Orthorhombic Zr2Ni2Si from first principles

This crystal was derived from Sc2Ni2Si (Immm) by replacing Sc by Zr.

We optimised the atoms and lattice with plane-wave r2SCAN in our DFT code, keeping the symmetry. For comparison we relaxed it with PBEsol (our DFT code).

Computing times, on virtual CPUs of a shared AMD EPYC server
Method | k-points | One run
r2SCAN (our DFT code) | 13×13×13 | 2.2 min on 1 CPU
PBEsol (our DFT code) | 13×13×13 | 1.8 min on 1 CPU
r2SCAN+rVV10 (VASP) | 13×13×13 | not given
HSE06 (our DFT code) | 11×11×11 | 64 s on 12 CPUs
PBEsol+DMFT (w2dynamics) | 10×10×10 | not given
One run is the wall time to compute the 5-atom cell from scratch, at fixed geometry with those k-points, plus any analysis of its bands, orbitals and charges, which differs between methods. DMFT's k-points and times are for primitive cells, which can have fewer atoms, and one run covers its bands and all the iterations of its loop.

The properties listed below are for a state with no moment on Ni. The plasma energy is the unscreened one, from the bands' slopes on the Fermi surface, which was sampled on a fine grid of its own, and not on the k-mesh. It is not the plasmon's energy, which is shifted by transitions between bands. Among metals that have been measured, Drude fits to optical data mostly come within 10% of such values for simple and noble metals. They are up to about 40% lower for transition metals and their compounds, and lower still for strongly correlated ones. The mean over directions is a root mean square. The resistivity is only the part that phonons cause in a perfect, ordered crystal, by the Boltzmann equation with harmonic phonons and no thermal expansion. In tests, half of 74 compounds measured 1.1 to 2 times r2SCAN's value, or 1.2 to 2.1 times PBEsol's, in part from their defects. A quarter measured more, carbides often several times as much, and a few about a third less than was computed. With a mean free path under about 3 nm a real metal's resistivity begins to saturate. That is left out, and may be why PBEsol puts titanium's and vanadium's about 25% high. Vanadium's is 60% high in r2SCAN, which makes its coupling too strong. The mean over directions is the inverse of the mean conductivity, and is near a polycrystal's value.

The crystal is orthorhombic (Immm). Its primitive cell in fractional coordinates:
a, b, c = 5.105, 5.105, 5.105 Å; α, β, γ = 135.75°, 121.33°, 76.34°
Si 0 0.5 0.5
Zr 0.298 0.298 0
Zr 0.702 0.702 0
Ni 0.2606 0 0.2606
Ni 0.7394 0 0.7394

Property | Method and value
Formation energy (eV/atom) | r2SCAN gives −0.693, PBEsol gives −0.726
Volume per atom (Å³) | r2SCAN gives 15.44, PBEsol gives 15.15
Resistivity from phonons at 300 K (mean over directions), in μΩ cm | r2SCAN gives 49.0, PBEsol gives 50.5
Drude plasma energy (mean over directions), in eV | r2SCAN gives 3.99, PBEsol gives 3.98

It has no band gap in r2SCAN, and the states at the Fermi level are mainly Zr d and Ni d. It has none in HSE06 either. Dynamical mean-field theory (PBEsol+DMFT in w2dynamics; U = 8.5 eV and J = 0.93 eV on Ni d) describes the paramagnet at 600 K. Such results depend on U and J. The paramagnet is a Fermi liquid. It has a mass enhancement of 1.1 and no large unscreened d moment.

At 0 K, r2SCAN finds no imaginary vibration in a supercell of 320 atoms.